Crystal record: CoGaS (Pmn21)

This crystal was modelled from IrGaS (Pmn21) by replacing Ir by Co.

The DFT code relaxed the cell in r2SCAN, with the DFT code's soft PAW datasets, plane waves to 500 eV, Gaussian smearing of 0.1 eV. A copy was also relaxed with PBEsol, the machine-learned potential PET-OMat-S and the hybrid HSE06.

Computing times, on virtual CPUs of a shared AMD EPYC server
Method | k-points | One run
r2SCAN | 13×7×6 | 71 s on 1 CPU
PBEsol | 13×7×6 | 46 s on 1 CPU
r2SCAN (second run) | 13×7×6 | 44 s on 1 CPU
HSE06 | 12×7×6 | 63 s on 6 CPUs
PET-OMat-S | n/a | under 1 s on 1 CPU
PBEsol+DMFT (w2dynamics) | 12×6×6 | not given
One run is the wall time to compute the 6-atom cell from scratch, at fixed geometry with those k-points, plus any analysis of its bands, orbitals and charges, which differs between methods. DMFT's k-points and times are for primitive cells, which can have fewer atoms, and one run covers its bands and all the iterations of its loop.

The properties listed below are for a state with no moment on Co. The formation energy's elemental references include the S8 molecule. The density of states is a broadened average over interpolated bands, and can be 20% or more from the value at the Fermi level itself.

The crystal is orthorhombic (Pmn21). Its primitive cell in JSON:
{"lattice_angstrom": [[2.8115, 0.0, 0.0], [0.0, 5.2344, 0.0], [0.0, 0.0, 5.8024]], "species": ["S", "S", "Ga", "Ga", "Co", "Co"], "fractional": [[0.0, 0.4325, 0.73], [0.5, 0.5675, 0.23], [0.0, 0.0703, 0.9994], [0.5, 0.9297, 0.4994], [0.0, 0.2926, 0.3611], [0.5, 0.7074, 0.8611]]}

Property | r2SCAN | PBEsol | PET-OMat-S | HSE06
Formation energy (eV/atom) | −0.319 | −0.439 | −0.353 | −0.230
Volume per atom (Å³) | 14.23 | 13.82 | 14.61 | 14.14
Bulk modulus (GPa) | n/a | 128 | 103 | 114
Density of states at E_F (states/eV per atom) | 0.33 | 0.38 | n/a | n/a
Shear modulus (GPa) | n/a | 71 | 58 | 74
Debye temperature from elasticity (K) | n/a | 459 | 419 | 468
Highest phonon at Γ (cm⁻¹) | 421 | 432 | 404 | 452

It has no band gap in r2SCAN. Dynamical mean-field theory (PBEsol+DMFT in w2dynamics; U = 7.3 eV and J = 0.88 eV on Co d; a static U of 3 eV on S p) describes the paramagnet at 600 K. Such results depend on U and J, and some true Mott insulators stay metals. The paramagnet is a Fermi liquid. It has a mass enhancement of 1.3 and no large unscreened d moment.

At 0 K, r2SCAN finds no imaginary vibration at the zone centre.